Relaxed structures: InGa3Al2As6

One point defect at a time was put into InGa3Al2As6: In-on-Al antisite (site 1 of 2); As vacancy (site 4 of 6); Al interstitial. The perfect cell has 36 atoms. Its lattice was held, and the atoms relaxed.

InGa3Al2As6 (P3m1), relaxed in PBE (GPAW):
{"group": "P3m1", "cell": {"a": 4.118, "c": 20.179}, "sites": [["Al", "1b", "1/3", "2/3", 0.1661], ["Al", "1c", "2/3", "1/3", 0.8392], ["As", "1a", 0, 0, 0.1271], ["As", "1a", 0, 0, 0.617], ["As", "1b", "1/3", "2/3", 0.2892], ["As", "1b", "1/3", "2/3", 0.8003], ["As", "1c", "2/3", "1/3", 0.4536], ["As", "1c", "2/3", "1/3", 0.9623], ["Ga", "1a", 0, 0, 0.0032], ["Ga", "1a", 0, 0, 0.4939], ["Ga", "1c", "2/3", "1/3", 0.33], ["In", "1b", "1/3", "2/3", 0.6681]]}

A neutral In-on-Al antisite (site 1 of 2) in InGa3Al2As6 (P3m1), 36-atom cell, relaxed in PBE (GPAW):
{"group": "P31m", "cell": {"a": 7.133, "c": 20.179}, "sites": [["Al", "2b", "1/3", "2/3", 0.1607], ["Al", "3c", 0, 0.3328, 0.8328], ["As", "1a", 0, 0, 0.0308], ["As", "1a", 0, 0, 0.5471], ["As", "2b", "1/3", "2/3", 0.0373], ["As", "2b", "1/3", "2/3", 0.5467], ["As", "3c", 0, 0.3331, 0.7102], ["As", "3c", 0, 0.351, 0.2027], ["As", "3c", 0, 0.6654, 0.8713], ["As", "3c", 0, 0.6691, 0.3844], ["Ga", "1a", 0, 0, 0.6701], ["Ga", "2b", "1/3", "2/3", 0.67], ["Ga", "3c", 0, 0.6641, 0.9949], ["Ga", "3c", 0, 0.6673, 0.5071], ["In", "1a", 0, 0, 0.1609], ["In", "3c", 0, 0.3364, 0.3339]]}

A neutral As vacancy (site 4 of 6) in InGa3Al2As6 (P3m1), 36-atom cell, spin-polarized, relaxed in PBE (GPAW):
35
Lattice="0 7.1333 0 -6.1776 -3.5666 0 0 0 20.1795" pbc="T T T"
As -2.096 -1.168 0.764
As -4.159 2.392 0.764
As -0.035 2.393 0.757
Al -6.164 -1.201 3.262
Al -4.118 2.382 3.264
Al -2.067 5.934 3.264
As -2.055 1.189 4.054
As -4.098 4.739 4.114
As -0.002 4.744 4.054
In -1.987 1.248 6.734
In -0.019 4.656 6.734
In -3.953 4.655 6.832
As -4.059 -0.034 7.719
As -6.123 3.525 7.719
As -1.931 3.488 8.06
Ga -3.931 0.086 10.166
Ga -6.163 3.354 10.166
Ga -1.607 3.301 10.706
As -4.051 2.4 11.072
As -2.049 5.868 11.072
Ga -0.216 2.498 13.153
Ga -2.184 -1.093 13.554
Ga -4.268 2.431 13.554
As -4.319 -2.267 14.204
As -2.161 1.292 14.297
As -0.144 4.785 14.297
Al -4.236 -2.315 16.728
Al -2.119 1.25 16.789
Al -0.087 4.769 16.789
As -4.184 0.045 17.578
As -0.076 0.027 17.578
As -2.165 3.623 17.581
Ga -4.157 0.018 20.096
Ga -0.039 0.018 20.096
Ga -2.111 3.592 20.103

A neutral Al interstitial in InGa3Al2As6 (P3m1), 36-atom cell, relaxed in PBE (GPAW):
37
Lattice="0 7.1333 0 -6.1776 -3.5666 0 0 0 20.1795" pbc="T T T"
As -2.161 -1.129 0.755
As -4.221 2.436 0.755
As -0.109 2.441 0.751
Al -2.21 -1.083 3.21
Al -4.286 2.455 3.21
Al -0.201 2.494 3.198
As -4.315 -2.264 3.872
As -2.239 1.284 4.021
As -0.172 4.864 4.021
In -4.574 -2.115 6.46
In -2.458 1.396 6.686
In -0.379 4.998 6.686
As -2.566 3.859 7.568
As -4.525 0.136 7.827
As -0.32 0.284 7.827
Ga -0.229 2.51 9.393
Al -2.312 3.713 9.992
Ga -3.712 -0.097 10.242
Ga -5.89 3.263 10.242
As -3.873 2.191 11.108
As -1.774 5.825 11.108
As -5.152 -1.781 11.443
Ga -6.138 -1.212 13.645
Ga -4.048 2.37 13.622
Ga -2.018 5.887 13.622
As -2.019 1.145 14.399
As -6.119 1.176 14.399
As -4.069 4.727 14.477
Al -6.175 1.192 16.875
Al -2.061 1.185 16.875
Al -4.102 4.746 16.928
As -4.127 0.008 17.651
As -0.011 0.004 17.651
As -2.054 3.563 17.655
Ga -4.213 0.057 20.136
Ga -0.097 0.053 20.136
Ga -2.149 3.618 20.134
